Relaxed structures: V5Ge3

Biaxial strain was applied to V5Ge3 in the (0001) plane. Positive strain is tensile. The atoms and the rest of the lattice relaxed, so that the only stress is the imposed one.

V5Ge3 (P63/mcm), spin-polarized, unstable to distortion according to a learned potential, relaxed in PBEsol (Quantum ESPRESSO):
{"group": "P6_3/mcm", "cell": {"a": 7.179, "c": 4.876}, "sites": [["Ge", "6g", 0, 0.3929, 0.75], ["V", "4d", "1/3", "2/3", 0], ["V", "6g", 0, 0.242, 0.25]]}

V5Ge3 (P63/mcm), -3% biaxial strain in the (0001) plane, spin-polarized, relaxed in r2SCAN (VASP):
{"group": "P6_3/mcm", "cell": {"a": 7.045, "c": 4.994}, "sites": [["Ge", "6g", 0, 0.3925, 0.75], ["V", "4d", "1/3", "2/3", 0], ["V", "6g", 0, 0.2455, 0.25]]}

V5Ge3 (P63/mcm), -3% biaxial strain in the (0001) plane, spin-polarized, relaxed in PBEsol (Quantum ESPRESSO):
{"group": "P6_3/mcm", "cell": {"a": 6.963, "c": 4.961}, "sites": [["Ge", "6g", 0, 0.3959, 0.75], ["V", "4d", "1/3", "2/3", 0], ["V", "6g", 0, 0.2386, 0.25]]}

V5Ge3 (P63/mcm), -1.5% biaxial strain in the (0001) plane, spin-polarized, relaxed in r2SCAN (VASP) (doubtful):
{"group": "P6_3/mcm", "cell": {"a": 7.154, "c": 4.966}, "sites": [["Ge", "6g", 0, 0.3907, 0.75], ["V", "4d", "1/3", "2/3", 0], ["V", "6g", 0, 0.2483, 0.25]]}

V5Ge3 (P63/mcm), -1.5% biaxial strain in the (0001) plane, spin-polarized, relaxed in PBEsol (Quantum ESPRESSO):
{"group": "P6_3/mcm", "cell": {"a": 7.071, "c": 4.915}, "sites": [["Ge", "6g", 0, 0.3942, 0.75], ["V", "4d", "1/3", "2/3", 0], ["V", "6g", 0, 0.2408, 0.25]]}

V5Ge3 (P63/mcm), +1.5% biaxial strain in the (0001) plane, spin-polarized, relaxed in r2SCAN (VASP) (doubtful):
{"group": "P6_3/mcm", "cell": {"a": 7.372, "c": 4.929}, "sites": [["Ge", "6g", 0, 0.3877, 0.75], ["V", "4d", "1/3", "2/3", 0], ["V", "6g", 0, 0.2531, 0.25]]}

V5Ge3 (P63/mcm), +1.5% biaxial strain in the (0001) plane, spin-polarized, relaxed in PBEsol (Quantum ESPRESSO):
{"group": "P6_3/mcm", "cell": {"a": 7.287, "c": 4.841}, "sites": [["Ge", "6g", 0, 0.3917, 0.75], ["V", "4d", "1/3", "2/3", 0], ["V", "6g", 0, 0.2432, 0.25]]}

V5Ge3 (P63/mcm), +3% biaxial strain in the (0001) plane, spin-polarized, relaxed in r2SCAN (VASP) (doubtful):
{"group": "P6_3/mcm", "cell": {"a": 7.481, "c": 4.919}, "sites": [["Ge", "6g", 0, 0.3862, 0.75], ["V", "4d", "1/3", "2/3", 0], ["V", "6g", 0, 0.2555, 0.25]]}

V5Ge3 (P63/mcm), +3% biaxial strain in the (0001) plane, spin-polarized, relaxed in PBEsol (Quantum ESPRESSO):
{"group": "P6_3/mcm", "cell": {"a": 7.394, "c": 4.811}, "sites": [["Ge", "6g", 0, 0.3908, 0.75], ["V", "4d", "1/3", "2/3", 0], ["V", "6g", 0, 0.2438, 0.25]]}

V5Ge3 (P63/mcm), +3% biaxial strain in the (0001) plane, other dimensions held, spin-polarized, relaxed in r2SCAN (VASP) (doubtful):
{"group": "P6_3/mcm", "cell": {"a": 7.481, "c": 4.945}, "sites": [["Ge", "6g", 0, 0.3857, 0.75], ["V", "4d", "1/3", "2/3", 0], ["V", "6g", 0, 0.2565, 0.25]]}

V5Ge3 (P63/mcm), +3% biaxial strain in the (0001) plane, other dimensions held, spin-polarized, relaxed in PBEsol (Quantum ESPRESSO):
{"group": "P6_3/mcm", "cell": {"a": 7.394, "c": 4.875}, "sites": [["Ge", "6g", 0, 0.3903, 0.75], ["V", "4d", "1/3", "2/3", 0], ["V", "6g", 0, 0.2466, 0.25]]}
